Relaxed structures: H2CuSO5

Sheets with different numbers of (010) layers were taken from layered H2CuSO5, stacked as in the bulk. Each sheet stands free in vacuum, and its atoms and in-plane lattice relaxed.

H2CuSO5 (P-1), spin-polarized, relaxed in PBE+D3(BJ) (VASP):
{"group": "P-1", "cell": {"a": 5.014, "b": 5.226, "c": 7.647, "alpha": 108.72, "beta": 106.96, "gamma": 92.37}, "sites": [["Cu", "1a", 0, 0, 0], ["Cu", "1f", 0.5, 0, 0.5], ["H", "2i", 0.0061, 0.234, 0.6747], ["H", "2i", 0.197, 0.6274, 0.2127], ["O", "2i", 0.1495, 0.8105, 0.2782], ["O", "2i", 0.2611, 0.7432, 0.9238], ["O", "2i", 0.2689, 0.4061, 0.6195], ["O", "2i", 0.3004, 0.3148, 0.1525], ["O", "2i", 0.3335, 0.8993, 0.6753], ["S", "2i", 0.3852, 0.6818, 0.7626]]}

A sheet of H2CuSO5 (P-1), 1 layer, spin-polarized, relaxed in PBE+D3(BJ) (VASP):
18
Lattice="4.6502 0.6222 0 -1.0067 7.1076 0 0 0 18.8023" pbc="T T F"
O 2.535 2.186 6.627
H 2.664 3.983 7.081
H 2.362 5.538 7.558
S 2.388 1.412 7.847
O 2.695 4.645 7.819
O 2.311 7.33 7.93
O 0.971 0.96 7.987
O 2.795 2.228 9.078
Cu 0 0 9.401
Cu 1.822 3.865 9.401
O 0.849 5.501 9.724
O 2.673 6.769 10.815
O 1.333 0.4 10.872
O 0.949 3.085 10.984
S 1.255 6.318 10.956
H 1.282 2.192 11.245
H 0.979 3.746 11.722
O 1.108 5.544 12.175

A sheet of H2CuSO5 (P-1), 2 layers, spin-polarized, relaxed in PBE+D3(BJ) (VASP):
36
Lattice="4.9645 0.0565 0 -1.9684 7.166 0 0 0 23.8078" pbc="T T F"
O 2.819 2.047 6.73
H 2.567 3.842 7.254
H 1.887 5.281 7.612
O 1.179 0.685 7.873
S 2.572 1.251 7.923
O 2.389 4.514 7.965
O 3.54 0.104 8.087
O 2.732 2.086 9.176
Cu 0.075 0.12 9.381
Cu 1.505 3.551 9.478
O 0.35 5.062 9.799
O 0.274 2.38 10.508
H -0.591 2.83 10.713
O -0.431 7.13 10.715
S 0.555 6.038 10.919
O 1.956 6.605 10.859
H 0.693 2.232 11.406
O 2.958 3.571 11.564
O 0.393 5.423 12.244
H 2.658 6.763 12.402
O 1.395 2.39 12.949
S 2.796 2.957 12.888
O 3.782 1.865 13.093
H -1.022 6.109 13.094
O 3.077 6.615 13.299
O 3.002 3.933 14.009
Cu 1.846 5.443 14.329
Cu 0.28 1.652 14.427
O 0.619 6.909 14.632
O 1.78 1.725 15.721
O 0.962 4.481 15.843
S 2.747 0.578 15.885
O 4.141 1.144 15.935
H 1.464 3.714 16.196
H 0.784 5.153 16.554
O 0.532 6.948 17.077
